Relaxed structures: SiO2

One point defect at a time was put into strained SiO2: O vacancy; Si vacancy; O interstitial. The perfect cell has 24 atoms. Its lattice was held, and the atoms relaxed.

A neutral O vacancy in SiO2 (P42/mnm), under -3.6% of biaxial strain in the (001) plane, 24-atom cell, relaxed in PBE (VASP):
{"group": "Imm2", "cell": {"a": 5.772, "b": 10.998, "c": 5.772}, "sites": [["O", "2a", 0, 0, 0.3033], ["O", "2b", 0, 0.5, 0.3058], ["O", "2b", 0, 0.5, 0.6977], ["O", "4d", 0, 0.2475, 0.3055], ["O", "4d", 0, 0.2522, 0.6983], ["O", "8e", 0.196, 0.1245, 0.9933], ["O", "8e", 0.1968, 0.3763, 0.0064], ["Si", "2a", 0, 0, 0.9733], ["Si", "2b", 0, 0.5, 0.0017], ["Si", "4d", 0, 0.1207, 0.5049], ["Si", "4d", 0, 0.2498, 0.0028], ["Si", "4d", 0, 0.3746, 0.4999]]}

A neutral Si vacancy in SiO2 (P42/mnm), under -3.6% of biaxial strain in the (001) plane, 24-atom cell, spin-polarized, relaxed in PBE (VASP):
{"group": "Immm", "cell": {"a": 5.772, "b": 5.772, "c": 10.998}, "sites": [["O", "4e", 0.1895, 0, 0], ["O", "4f", 0.1962, 0, 0.5], ["O", "8l", 0, 0.2937, 0.365], ["O", "8l", 0, 0.3045, 0.1249], ["O", "8m", 0.1976, 0, 0.2484], ["Si", "2d", 0, 0.5, 0], ["Si", "4i", 0, 0, 0.1246], ["Si", "4i", 0, 0, 0.3762], ["Si", "4j", 0, 0.5, 0.2555]]}

A neutral O interstitial in SiO2 (P42/mnm), under -3.6% of biaxial strain in the (001) plane, 24-atom cell, relaxed in PBE (VASP):
25
Lattice="-4.0811 4.0811 0 4.0811 4.0811 0 0 -4.0811 -5.4992" pbc="T T T"
O -1.279 -1.279 -5.444
Si -4.049 0.032 -5.445
Si -0.045 -0.045 -5.444
O 1.202 1.202 -5.444
O -2.828 1.252 -5.444
O 2.496 -0.856 -4.962
O -0.876 0.792 -4.086
Si 2.023 2.014 -4.094
O 0.758 3.257 -4.105
O 0.631 -0.876 -3.994
O 3.364 0.907 -4.01
Si -2.165 1.979 -3.953
O 1.167 1.21 -2.772
Si -0.084 -0.034 -2.692
O -1.245 2.739 -2.662
O 2.739 2.836 -2.727
Si -0.034 3.997 -2.697
O -2.871 1.166 -2.617
Si 1.98 1.917 -1.436
O -3.174 3.364 -1.38
O -0.876 4.713 -1.395
O -0.823 0.758 -1.285
Si -2.067 2.023 -1.295
O 0.792 3.205 -1.304
O -0.856 6.58 -0.426
